Crystal record: Mn2BiBr (P3m1)

This crystal was derived from Mn2AsCl (P-6m2; itself made from MnTe by substitution) by replacing As by Bi, then replacing Cl by Br.

Structure relaxed by PBE in the program GPAW. Also run on that structure: r2SCAN (our DFT code). Relaxed separately: the machine-learned potential PET-OMat-S.

Computing times, on virtual CPUs of a shared Intel Xeon (Granite Rapids) server
Method | k-points | One run
PBE (GPAW) | 10×10×5 | not given
r2SCAN (our DFT code) | 10×10×5 | 80 s on 2 CPUs
HSEsol (our DFT code) | 6×6×3 | 2.1 min on 2 CPUs
PET-OMat-S | n/a | under 1 s on 1 CPU
One run is the wall time to compute the 4-atom cell from scratch, at fixed geometry with those k-points, plus any analysis of its bands, orbitals and charges, which differs between methods.

To within 0.02 Å, the relaxed crystal has the higher symmetry P-6m2. A machine-learned potential finds that this structure, once disturbed, distorts and gains at least 88 meV per atom. In a test of crystals so near a higher symmetry, about one in twenty had stopped over 1 meV per atom short of its minimum. Spin-orbit coupling is left out of the properties listed below, though the crystal holds Bi. The formation energy's elemental references include the Br2 molecule and antiferromagnetic fcc Mn. Bulk Mn2BiBr was computed with one antiparallel order, which can lower its symmetry. At its relaxed geometry under PBE, the parallel order ends about 75 meV per magnetic atom higher, and no other order was tried.

Property | PBE | PET-OMat-S | r2SCAN
Band gap (eV) | 0.35 | n/a | 0.63
Formation energy (eV/atom) | 0.180 | 0.179 | n/a
Volume per atom (Å³) | 25.02 | 24.77 | n/a
Harmonic-mean electron mass (m_e) | 0.359 | n/a | n/a

In PBE the gap is direct; the valence edge is mainly Mn d; the conduction edge is mainly Mn d. In Quantum ESPRESSO, PBE gives a formation energy of 0.129 eV/atom. LDA in our DFT code disagrees on the volume per atom, giving 21.02 Å³.

At 0 K, PET-OMat-S finds it unstable against strain. In PBE it is unstable against its elements.

The crystal is trigonal, P3m1 (No. 156), with a = 4.191 Å, c = 6.577 Å. Its sites are Br 1c (2/3, 1/3, 0.499); Mn 1a (0, 0, 0.780), 1a (0, 0, 0.220); Bi 1b (1/3, 2/3, 0.000).